Relaxed structures: MgSc6HfN8

One point defect at a time was put into MgSc6HfN8: N vacancy (next to 2 Hf and 4 Sc); Sc vacancy (site 1 of 3). The perfect cell has 48 atoms. Its lattice was held, and the atoms relaxed.

MgSc6HfN8 (C2/m), relaxed in r2SCAN:
{"group": "C2/m", "cell": {"a": 10.061, "b": 4.475, "c": 9.011, "beta": 116.55}, "sites": [["Hf", "2a", 0, 0, 0], ["Mg", "2c", 0, 0, 0.5], ["N", "2b", 0, 0.5, 0], ["N", "2d", 0, 0.5, 0.5], ["N", "4i", 0.0034, 0, 0.7595], ["N", "4i", 0.2441, 0.5, 0.3733], ["N", "4i", 0.2455, 0, 0.1241], ["Sc", "4i", 0.0014, 0.5, 0.2577], ["Sc", "4i", 0.2467, 0.5, 0.6196], ["Sc", "4i", 0.2471, 0, 0.8691]]}

MgSc6HfN8 (C2/m), relaxed in PBEsol:
{"group": "C2/m", "cell": {"a": 10.0, "b": 4.448, "c": 8.956, "beta": 116.56}, "sites": [["Hf", "2a", 0, 0, 0], ["Mg", "2c", 0, 0, 0.5], ["N", "2b", 0, 0.5, 0], ["N", "2d", 0, 0.5, 0.5], ["N", "4i", 0.0035, 0, 0.7594], ["N", "4i", 0.2434, 0.5, 0.373], ["N", "4i", 0.2462, 0, 0.1244], ["Sc", "4i", 0.0011, 0.5, 0.2571], ["Sc", "4i", 0.2468, 0.5, 0.6199], ["Sc", "4i", 0.2473, 0, 0.8695]]}

MgSc6HfN8 (C2/m), relaxed in r2SCAN+D3(BJ)-ATM:
{"group": "C2/m", "cell": {"a": 10.035, "b": 4.465, "c": 8.988, "beta": 116.55}, "sites": [["Hf", "2a", 0, 0, 0], ["Mg", "2c", 0, 0, 0.5], ["N", "2b", 0, 0.5, 0], ["N", "2d", 0, 0.5, 0.5], ["N", "4i", 0.0033, 0, 0.7592], ["N", "4i", 0.2443, 0.5, 0.3734], ["N", "4i", 0.2457, 0, 0.1241], ["Sc", "4i", 0.0013, 0.5, 0.2577], ["Sc", "4i", 0.2467, 0.5, 0.6196], ["Sc", "4i", 0.2471, 0, 0.8691]]}

A neutral N vacancy (next to 2 Hf and 4 Sc) in MgSc6HfN8 (C2/m), 48-atom cell, relaxed in r2SCAN:
{"group": "C2/m", "cell": {"a": 10.061, "b": 13.425, "c": 9.011, "beta": 116.55}, "sites": [["Hf", "2a", 0, 0, 0], ["Hf", "4g", 0, 0.3245, 0], ["Mg", "2c", 0, 0, 0.5], ["Mg", "4h", 0, 0.3327, 0.5], ["N", "2d", 0, 0.5, 0.5], ["N", "4g", 0, 0.167, 0], ["N", "4h", 0, 0.1668, 0.5], ["N", "4i", 0.0028, 0, 0.7593], ["N", "4i", 0.2436, 0.5, 0.3715], ["N", "4i", 0.2469, 0, 0.1239], ["N", "8j", 0.0021, 0.334, 0.7603], ["N", "8j", 0.2451, 0.3339, 0.1237], ["N", "8j", 0.2452, 0.1663, 0.3737], ["Sc", "4i", 0.0008, 0.5, 0.2644], ["Sc", "4i", 0.2412, 0, 0.8654], ["Sc", "4i", 0.2494, 0.5, 0.6206], ["Sc", "8j", 0.0016, 0.1667, 0.2603], ["Sc", "8j", 0.2456, 0.3346, 0.8694], ["Sc", "8j", 0.2487, 0.1668, 0.6216]]}

A neutral N vacancy (next to 2 Hf and 4 Sc) in MgSc6HfN8 (C2/m), 48-atom cell, relaxed in PBEsol:
{"group": "C2/m", "cell": {"a": 10.0, "b": 13.345, "c": 8.956, "beta": 116.56}, "sites": [["Hf", "2a", 0, 0, 0], ["Hf", "4g", 0, 0.3248, 0], ["Mg", "2c", 0, 0, 0.5], ["Mg", "4h", 0, 0.3327, 0.5], ["N", "2d", 0, 0.5, 0.5], ["N", "4g", 0, 0.1672, 0], ["N", "4h", 0, 0.1668, 0.5], ["N", "4i", 0.0031, 0, 0.7591], ["N", "4i", 0.2427, 0.5, 0.371], ["N", "4i", 0.2471, 0, 0.1239], ["N", "8j", 0.0023, 0.3341, 0.7599], ["N", "8j", 0.2445, 0.1662, 0.3735], ["N", "8j", 0.2454, 0.334, 0.1237], ["Sc", "4i", 0.001, 0.5, 0.2644], ["Sc", "4i", 0.241, 0, 0.8655], ["Sc", "4i", 0.2495, 0.5, 0.621], ["Sc", "8j", 0.0017, 0.1668, 0.2597], ["Sc", "8j", 0.2456, 0.3346, 0.8698], ["Sc", "8j", 0.2485, 0.1669, 0.6217]]}

A neutral N vacancy (next to 2 Hf and 4 Sc) in MgSc6HfN8 (C2/m), 48-atom cell, relaxed in r2SCAN+D3(BJ)-ATM:
{"group": "C2/m", "cell": {"a": 10.035, "b": 13.394, "c": 8.988, "beta": 116.55}, "sites": [["Hf", "2a", 0, 0, 0], ["Hf", "4g", 0, 0.3247, 0], ["Mg", "2c", 0, 0, 0.5], ["Mg", "4h", 0, 0.3327, 0.5], ["N", "2d", 0, 0.5, 0.5], ["N", "4g", 0, 0.1671, 0], ["N", "4h", 0, 0.1668, 0.5], ["N", "4i", 0.0027, 0, 0.759], ["N", "4i", 0.2438, 0.5, 0.3716], ["N", "4i", 0.2471, 0, 0.1239], ["N", "8j", 0.002, 0.334, 0.76], ["N", "8j", 0.2453, 0.334, 0.1237], ["N", "8j", 0.2454, 0.1663, 0.3737], ["Sc", "4i", 0.0008, 0.5, 0.2643], ["Sc", "4i", 0.2413, 0, 0.8655], ["Sc", "4i", 0.2493, 0.5, 0.6206], ["Sc", "8j", 0.0016, 0.1667, 0.2602], ["Sc", "8j", 0.2456, 0.3346, 0.8694], ["Sc", "8j", 0.2487, 0.1668, 0.6215]]}

A neutral Sc vacancy (site 1 of 3) in MgSc6HfN8 (C2/m), 48-atom cell, relaxed in r2SCAN:
47
Lattice="5.0306 -6.7126 0.013 -5.0306 -6.7126 -0.013 4.049 0 -8.0504" pbc="T T T"
N 4.166 -6.713 -7.989
Sc 1.04 -8.947 -7.055
Sc 1.04 -4.478 -7.055
N 6.034 -8.946 -7.031
Sc 6.082 -6.713 -6.979
N 6.034 -4.479 -7.031
N 0.932 -6.713 -6.947
N 3.041 -8.942 -6.125
N 8.088 -6.713 -6.097
N 3.041 -4.484 -6.125
Sc 3.027 -11.188 -5.981
Sc 3.009 -6.713 -6.031
Sc 3.027 -2.238 -5.981
N -0.036 -8.973 -5.055
N -0.036 -4.452 -5.055
Sc 5.054 -8.959 -4.981
Sc 0.03 -6.713 -5.015
N 4.986 -6.713 -5.035
Sc 5.054 -4.466 -4.981
N 2.028 -11.197 -4.011
Mg 2.014 -8.951 -4.025
Mg -2.986 -6.713 -3.952
N 2.024 -6.713 -4.027
Mg 2.014 -4.474 -4.025
N 2.028 -2.228 -4.011
N -0.878 -6.713 -3.139
Sc 4.009 -6.713 -3.063
Sc -1.022 -8.919 -3.023
N 4.077 -8.947 -3.009
Sc -1.022 -4.507 -3.023
N 4.077 -4.478 -3.009
Sc 0.984 -6.713 -2.055
Sc 1.066 -11.231 -2.046
N 5.895 -6.713 -1.981
Sc 1.066 -2.194 -2.046
N 0.978 -8.929 -1.937
N 0.978 -4.496 -1.937
N -1.965 -9.097 -0.999
Sc 3.017 -8.931 -1.042
N 3.055 -6.713 -0.985
Sc 3.017 -4.495 -1.042
N -1.965 -4.328 -0.999
N 0.027 -11.205 -0.003
Hf -0.048 -8.891 -0.031
Hf -4.965 -6.713 -0.044
Hf -0.048 -4.534 -0.031
N 0.027 -2.22 -0.003

A neutral Sc vacancy (site 1 of 3) in MgSc6HfN8 (C2/m), 48-atom cell, relaxed in PBEsol:
47
Lattice="5.0002 -6.6723 0.0129 -5.0002 -6.6723 -0.0129 4.0246 0 -8.0007" pbc="T T T"
N 4.14 -6.672 -7.941
Sc 1.032 -8.892 -7.012
N 6.001 -8.893 -6.986
Sc 1.032 -4.453 -7.012
N 6.001 -4.452 -6.986
N 0.933 -6.672 -6.904
Sc 6.045 -6.672 -6.938
N 3.022 -8.888 -6.085
N 8.037 -6.672 -6.058
N 3.022 -4.456 -6.085
Sc 2.992 -6.672 -5.997
Sc 3.007 -11.12 -5.948
Sc 3.007 -2.225 -5.948
N -0.042 -8.919 -5.027
Sc 5.022 -8.906 -4.953
Sc 0.031 -6.672 -4.984
N 4.951 -6.672 -5.006
N -0.042 -4.426 -5.027
Sc 5.022 -4.439 -4.953
N 2.016 -11.13 -3.987
Mg 2.003 -8.898 -4
N 2.013 -6.672 -4.001
Mg 2.003 -4.446 -4
N 2.016 -2.214 -3.987
Mg -2.969 -6.672 -3.933
N -0.865 -6.672 -3.115
Sc -1.015 -8.865 -3.005
N 4.06 -8.894 -2.987
Sc 3.986 -6.672 -3.042
Sc -1.015 -4.48 -3.005
N 4.06 -4.451 -2.987
Sc 1.057 -11.162 -2.032
Sc 0.981 -6.672 -2.038
N 5.861 -6.672 -1.967
Sc 1.057 -2.182 -2.032
N 0.974 -8.877 -1.927
N 0.974 -4.468 -1.927
N -1.959 -9.039 -0.996
Sc 2.998 -8.878 -1.034
N 3.032 -6.672 -0.981
Sc 2.998 -4.466 -1.034
N -1.959 -4.306 -0.996
N 0.025 -11.135 -0.002
Hf -0.044 -8.843 -0.028
Hf -4.94 -6.672 -0.04
Hf -0.044 -4.502 -0.028
N 0.025 -2.21 -0.002

A neutral Sc vacancy (site 1 of 3) in MgSc6HfN8 (C2/m), 48-atom cell, relaxed in r2SCAN+D3(BJ)-ATM:
47
Lattice="5.0176 -6.697 0.0129 -5.0176 -6.697 -0.0129 4.0386 0 -8.0292" pbc="T T T"
N 4.154 -6.697 -7.969
Sc 1.037 -8.925 -7.036
N 6.019 -8.926 -7.013
Sc 6.067 -6.697 -6.96
Sc 1.037 -4.469 -7.036
N 6.019 -4.468 -7.013
N 0.932 -6.697 -6.93
N 3.033 -8.921 -6.106
N 8.067 -6.697 -6.079
N 3.033 -4.473 -6.106
Sc 3.019 -11.162 -5.966
Sc 3.001 -6.697 -6.015
Sc 3.019 -2.232 -5.966
N -0.034 -8.951 -5.041
Sc 5.04 -8.938 -4.969
Sc 0.03 -6.697 -5.001
N 4.975 -6.697 -5.021
Sc 5.04 -4.456 -4.969
N -0.034 -4.443 -5.041
N 2.023 -11.171 -4.001
Mg 2.009 -8.931 -4.014
N 2.019 -6.697 -4.016
Mg 2.009 -4.463 -4.014
N 2.023 -2.223 -4.001
Mg -2.979 -6.697 -3.943
N -0.879 -6.697 -3.129
Sc 3.999 -6.697 -3.055
Sc -1.02 -8.898 -3.016
N 4.065 -8.926 -3.001
Sc -1.02 -4.496 -3.016
N 4.065 -4.468 -3.001
Sc 1.064 -11.205 -2.041
Sc 0.981 -6.697 -2.05
N 5.884 -6.697 -1.977
Sc 1.064 -2.189 -2.041
N 0.977 -8.909 -1.935
N 0.977 -4.485 -1.935
N -1.962 -9.073 -0.997
Sc 3.009 -8.91 -1.04
N 3.046 -6.697 -0.983
Sc 3.009 -4.484 -1.04
N -1.962 -4.321 -0.997
N 0.026 -11.178 -0.003
Hf -0.048 -8.871 -0.03
Hf -4.952 -6.697 -0.044
Hf -0.048 -4.523 -0.03
N 0.026 -2.216 -0.003
